Relaxed structures: NbRu3

In NbRu3, every Ru atom was replaced by Al or Cu. Each began in the structure of NbRu3, and the atoms and the lattice relaxed within its symmetry.

NbRu3 (Pm-3m), relaxed in PBEsol (VASP):
{"group": "Pm-3m", "cell": {"a": 3.851}, "sites": [["Nb", "1a", 0, 0, 0], ["Ru", "3c", 0, 0.5, 0.5]]}

NbAl3 (Pm-3m), relaxed in PBEsol (VASP):
{"group": "Pm-3m", "cell": {"a": 3.966}, "sites": [["Al", "3c", 0, 0.5, 0.5], ["Nb", "1a", 0, 0, 0]]}

NbCu3 (Pm-3m), spin-polarized, unstable to distortion according to a learned potential, relaxed in PBEsol (VASP):
{"group": "Pm-3m", "cell": {"a": 3.774}, "sites": [["Cu", "3c", 0, 0.5, 0.5], ["Nb", "1a", 0, 0, 0]]}

NbCu3 (Pm-3m), spin-polarized, unstable to distortion according to a learned potential, relaxed in r2SCAN (GPAW) (doubtful):
{"group": "Pm-3m", "cell": {"a": 3.812}, "sites": [["Cu", "3c", 0, 0.5, 0.5], ["Nb", "1a", 0, 0, 0]]}

NbCu3 (Pm-3m), held on the lattice of NbRu3, spin-polarized, relaxed in PBEsol (VASP):
{"group": "Pm-3m", "cell": {"a": 3.851}, "sites": [["Cu", "3c", 0, 0.5, 0.5], ["Nb", "1a", 0, 0, 0]]}

NbCu3 (Pm-3m), held on the lattice of NbRu3, spin-polarized, relaxed in r2SCAN (GPAW) (doubtful):
{"group": "Pm-3m", "cell": {"a": 3.876}, "sites": [["Cu", "3c", 0, 0.5, 0.5], ["Nb", "1a", 0, 0, 0]]}
